Ti2Co2Ni2GaAl (P-4m2)

The starting structure is a calculated one from the Open Quantum Materials Database.

PBEsol: plane-wave DFT (VASP), gave the structure
SevenNet-0: machine-learned potential, relaxed for itself

Computing times, on virtual CPUs of a shared Intel Xeon server
Method | k-points | One run
PBEsol (VASP) | 10×10×7 | not given
r2SCAN (GPAW) | 10×10×7 | 6.8 min on 4 CPUs
MS0 (VASP) | 10×10×7 | not given
SevenNet-0 | n/a | under 1 s on 1 CPU
PBEsol+DMFT (w2dynamics) | 8×8×6 | not given
One run is the wall time to compute the 8-atom cell from scratch, at fixed geometry with those k-points, plus any analysis of its bands, orbitals and charges, which differs between methods. DMFT's k-points and times are for primitive cells, which can have fewer atoms, and one run covers its bands and all the iterations of its loop.

The properties listed below are for a state with no moment on Co or Ni. The density of states is a broadened average over interpolated bands, and can be 20% or more from the value at the Fermi level itself.

Property | Method and value
Formation energy (eV/atom) | PBEsol gives −0.584, SevenNet-0 gives −0.610
Volume per atom (Å³) | PBEsol gives 12.10, SevenNet-0 gives 12.56
Density of states within 0.4 eV of E_F (states/eV per atom) | PBEsol gives 0.88

It has no band gap in PBEsol, and the states at the Fermi level are mainly Co d and Ni d. Dynamical mean-field theory (PBEsol+DMFT in w2dynamics; U = 7.3 eV and J = 0.88 eV on Co d; U = 8.5 eV and J = 0.93 eV on Ni d; U = 3.7 eV and J = 0.57 eV on Ti d) describes the paramagnet at 600 K. Such results depend on U and J. The paramagnet is a Fermi liquid. It has a mass enhancement of 1.5 and no large unscreened d moment.

At 0 K, SevenNet-0 finds a vibration that is very soft or unstable.

The crystal is tetragonal, P-4m2 (No. 115), with a = 4.088 Å, c = 5.792 Å. Its sites are Al 1d (0, 0, 1/2); Ti 1a (0, 0, 0), 1c (1/2, 1/2, 1/2); Co 2g (0, 1/2, 0.252); Ni 2g (1/2, 0, 0.251); Ga 1b (1/2, 1/2, 0).